Relaxed structures: Zr3CN

The amount of S in Zr3CN was varied, by putting it in place of one C atom in cells of 40 and 20 atoms. In each cell the atoms and the lattice relaxed.

Zr3CN (R3c), relaxed in SCAN (VASP):
{"group": "R3c", "cell": {"a": 5.697, "c": 15.927}, "sites": [["C", "6a", 0, 0, 0.1606], ["N", "6a", 0, 0, 0.3391], ["Zr", "18b", 0.0116, 0.3408, 0.9168]]}

S substituting for C in Zr3CN (R3c), 12.5% S, relaxed in PBEsol (VASP):
{"group": "R3", "cell": {"a": 11.382, "c": 15.875}, "sites": [["C", "3a", 0, 0, 0.6604], ["C", "9b", 0.165, 0.8314, 0.494], ["C", "9b", 0.1674, 0.8325, 0.9938], ["N", "3a", 0, 0, 0.3401], ["N", "3a", 0, 0, 0.8392], ["N", "9b", 0.0028, 0.5001, 0.3383], ["N", "9b", 0.167, 0.3349, 0.1727], ["S", "3a", 0, 0, 0.1584], ["Zr", "9b", 0.0014, 0.3384, 0.2477], ["Zr", "9b", 0.0034, 0.1843, 0.0786], ["Zr", "9b", 0.0034, 0.6741, 0.0847], ["Zr", "9b", 0.0048, 0.8319, 0.5838], ["Zr", "9b", 0.0062, 0.8342, 0.2565], ["Zr", "9b", 0.1618, 0.0013, 0.7493], ["Zr", "9b", 0.1679, 0.0041, 0.4179], ["Zr", "9b", 0.1695, 0.6729, 0.5833]]}

S substituting for C in Zr3CN (R3c), 25% S, relaxed in PBEsol (VASP):
20
Lattice="5.7221 0 0 -2.861 4.9555 0 -2.861 -1.6518 10.6332" pbc="T T T"
C 0 3.304 0.148
Zr 1.902 0.065 1.354
Zr -1.007 1.614 1.354
Zr 1.967 3.276 1.354
N 0 0 2.572
C 2.861 1.652 2.753
Zr 3.865 -0.024 3.969
Zr 0.907 1.62 3.969
Zr -1.911 3.359 3.969
N 0 3.304 5.195
C 0 0 5.376
Zr 1.931 0.028 6.542
Zr -0.99 1.658 6.542
Zr -3.802 3.269 6.542
N -2.861 1.652 7.865
S 0 3.304 8.109
Zr -1.86 0.173 9.381
Zr 1.08 1.524 9.381
Zr -2.081 3.259 9.381
N 0 0 10.579

S substituting for C in Zr3CN (R3c), 25% S, relaxed in SCAN (VASP):
20
Lattice="5.7657 0 0 -2.8829 4.9933 0 -2.8829 -1.6644 10.7086" pbc="T T T"
C 0 3.329 0.142
Zr 1.917 0.066 1.365
Zr -1.015 1.627 1.365
Zr 1.981 3.301 1.365
N 0 0 2.586
C 2.883 1.664 2.771
Zr 3.895 -0.023 4
Zr 0.915 1.632 4
Zr -1.927 3.385 4
N 0 3.329 5.228
C 0 0 5.418
Zr 1.943 0.029 6.588
Zr -0.997 1.669 6.588
Zr -3.83 3.296 6.588
N -2.883 1.664 7.917
S 0 3.329 8.166
Zr -1.875 0.173 9.451
Zr 1.087 1.537 9.451
Zr -2.095 3.283 9.451
N 0 0 10.644
